Relaxed structures: CrIrTe

In CrIrTe at 4 GPa, every Ir atom was replaced by Co, Ru or Rh. Each began in the structure of CrIrTe, and the atoms and the lattice relaxed at 4 GPa within its symmetry.

CrIrTe (Cmcm), at 4 GPa, relaxed in rVV10 (our DFT code):
{"group": "Cmcm", "cell": {"a": 3.781, "b": 15.98, "c": 3.878}, "sites": [["Cr", "4c", 0, 0.0445, 0.75], ["Ir", "4c", 0, 0.4426, 0.75], ["Te", "4c", 0, 0.328, 0.25]]}

CrIrTe (Cmcm), at 4 GPa, relaxed in vdW-DF3-opt1 (Quantum ESPRESSO):
{"group": "Cmcm", "cell": {"a": 3.724, "b": 15.727, "c": 3.823}, "sites": [["Cr", "4c", 0, 0.0443, 0.75], ["Ir", "4c", 0, 0.4428, 0.75], ["Te", "4c", 0, 0.3265, 0.25]]}

CrIrTe (Cmcm), at 4 GPa, relaxed in optB86b-vdW (VASP):
{"group": "Cmcm", "cell": {"a": 3.733, "b": 15.756, "c": 3.827}, "sites": [["Cr", "4c", 0, 0.0446, 0.75], ["Ir", "4c", 0, 0.4424, 0.75], ["Te", "4c", 0, 0.3271, 0.25]]}

CrIrTe (Cmcm), at 4 GPa, relaxed in LDA (SIESTA):
{"group": "Cmcm", "cell": {"a": 3.669, "b": 15.589, "c": 3.787}, "sites": [["Cr", "4c", 0, 0.0447, 0.75], ["Ir", "4c", 0, 0.4428, 0.75], ["Te", "4c", 0, 0.3252, 0.25]]}

CrCoTe (Cmcm), at 4 GPa, relaxed in rVV10 (our DFT code):
{"group": "Cmcm", "cell": {"a": 3.71, "b": 15.901, "c": 3.578}, "sites": [["Co", "4c", 0, 0.4474, 0.25], ["Cr", "4c", 0, 0.0444, 0.25], ["Te", "4c", 0, 0.3341, 0.75]]}

CrCoTe (Cmcm), at 4 GPa, relaxed in vdW-DF3-opt1 (Quantum ESPRESSO):
{"group": "Cmcm", "cell": {"a": 3.649, "b": 15.618, "c": 3.518}, "sites": [["Co", "4c", 0, 0.4477, 0.25], ["Cr", "4c", 0, 0.0443, 0.25], ["Te", "4c", 0, 0.3324, 0.75]]}

CrCoTe (Cmcm), at 4 GPa, relaxed in optB86b-vdW (VASP):
{"group": "Cmcm", "cell": {"a": 3.663, "b": 15.659, "c": 3.521}, "sites": [["Co", "4c", 0, 0.4473, 0.25], ["Cr", "4c", 0, 0.0445, 0.25], ["Te", "4c", 0, 0.3331, 0.75]]}

CrCoTe (Cmcm), at 4 GPa, relaxed in r2SCAN+D3(BJ) (our DFT code):
{"group": "Cmcm", "cell": {"a": 3.661, "b": 15.635, "c": 3.517}, "sites": [["Co", "4c", 0, 0.4476, 0.25], ["Cr", "4c", 0, 0.044, 0.25], ["Te", "4c", 0, 0.3348, 0.75]]}

CrCoTe (Cmcm), at 4 GPa, relaxed in HSE06+D3(BJ) (our DFT code):
{"group": "Cmcm", "cell": {"a": 3.624, "b": 15.168, "c": 3.448}, "sites": [["Co", "4c", 0, 0.4457, 0.25], ["Cr", "4c", 0, 0.0441, 0.25], ["Te", "4c", 0, 0.3314, 0.75]]}

CrCoTe (Cmcm), at 4 GPa, relaxed in LDA (SIESTA):
{"group": "Cmcm", "cell": {"a": 3.6, "b": 15.504, "c": 3.473}, "sites": [["Co", "4c", 0, 0.4478, 0.25], ["Cr", "4c", 0, 0.0445, 0.25], ["Te", "4c", 0, 0.3316, 0.75]]}

CrRuTe (Cmcm), at 4 GPa, relaxed in rVV10 (our DFT code):
{"group": "Cmcm", "cell": {"a": 3.619, "b": 16.232, "c": 3.929}, "sites": [["Cr", "4c", 0, 0.0425, 0.75], ["Ru", "4c", 0, 0.4404, 0.75], ["Te", "4c", 0, 0.3291, 0.25]]}

CrRuTe (Cmcm), at 4 GPa, relaxed in vdW-DF3-opt1 (Quantum ESPRESSO):
{"group": "Cmcm", "cell": {"a": 3.556, "b": 16.0, "c": 3.871}, "sites": [["Cr", "4c", 0, 0.0423, 0.75], ["Ru", "4c", 0, 0.4407, 0.75], ["Te", "4c", 0, 0.3277, 0.25]]}

CrRuTe (Cmcm), at 4 GPa, relaxed in optB86b-vdW (VASP):
{"group": "Cmcm", "cell": {"a": 3.572, "b": 15.983, "c": 3.873}, "sites": [["Cr", "4c", 0, 0.0426, 0.75], ["Ru", "4c", 0, 0.4403, 0.75], ["Te", "4c", 0, 0.3282, 0.25]]}

CrRuTe (Cmcm), at 4 GPa, relaxed in r2SCAN+D3(BJ) (our DFT code):
{"group": "Cmcm", "cell": {"a": 3.568, "b": 15.969, "c": 3.871}, "sites": [["Cr", "4c", 0, 0.0418, 0.75], ["Ru", "4c", 0, 0.4404, 0.75], ["Te", "4c", 0, 0.3297, 0.25]]}

CrRuTe (Cmcm), at 4 GPa, relaxed in HSE06+D3(BJ) (our DFT code):
{"group": "Cmcm", "cell": {"a": 3.485, "b": 15.532, "c": 3.839}, "sites": [["Cr", "4c", 0, 0.0407, 0.75], ["Ru", "4c", 0, 0.438, 0.75], ["Te", "4c", 0, 0.3254, 0.25]]}

CrRuTe (Cmcm), at 4 GPa, relaxed in LDA (SIESTA):
{"group": "Cmcm", "cell": {"a": 3.521, "b": 15.867, "c": 3.834}, "sites": [["Cr", "4c", 0, 0.0427, 0.75], ["Ru", "4c", 0, 0.4406, 0.75], ["Te", "4c", 0, 0.3266, 0.25]]}

CrRhTe (Cmcm), at 4 GPa, relaxed in rVV10 (our DFT code):
{"group": "Cmcm", "cell": {"a": 3.783, "b": 15.875, "c": 3.855}, "sites": [["Cr", "4c", 0, 0.044, 0.75], ["Rh", "4c", 0, 0.4423, 0.75], ["Te", "4c", 0, 0.3289, 0.25]]}

CrRhTe (Cmcm), at 4 GPa, relaxed in vdW-DF3-opt1 (Quantum ESPRESSO):
{"group": "Cmcm", "cell": {"a": 3.724, "b": 15.628, "c": 3.794}, "sites": [["Cr", "4c", 0, 0.0438, 0.75], ["Rh", "4c", 0, 0.4425, 0.75], ["Te", "4c", 0, 0.3273, 0.25]]}

CrRhTe (Cmcm), at 4 GPa, relaxed in optB86b-vdW (VASP):
{"group": "Cmcm", "cell": {"a": 3.733, "b": 15.643, "c": 3.792}, "sites": [["Cr", "4c", 0, 0.0441, 0.75], ["Rh", "4c", 0, 0.4423, 0.75], ["Te", "4c", 0, 0.328, 0.25]]}

CrRhTe (Cmcm), at 4 GPa, relaxed in r2SCAN+D3(BJ) (our DFT code):
{"group": "Cmcm", "cell": {"a": 3.73, "b": 15.611, "c": 3.795}, "sites": [["Cr", "4c", 0, 0.0434, 0.75], ["Rh", "4c", 0, 0.4426, 0.75], ["Te", "4c", 0, 0.3298, 0.25]]}

CrRhTe (Cmcm), at 4 GPa, relaxed in HSE06+D3(BJ) (our DFT code):
{"group": "Cmcm", "cell": {"a": 3.686, "b": 15.103, "c": 3.731}, "sites": [["Cr", "4c", 0, 0.0439, 0.75], ["Rh", "4c", 0, 0.4409, 0.75], ["Te", "4c", 0, 0.3256, 0.25]]}

CrRhTe (Cmcm), at 4 GPa, relaxed in LDA (SIESTA):
{"group": "Cmcm", "cell": {"a": 3.686, "b": 15.52, "c": 3.75}, "sites": [["Cr", "4c", 0, 0.044, 0.75], ["Rh", "4c", 0, 0.4425, 0.75], ["Te", "4c", 0, 0.3265, 0.25]]}
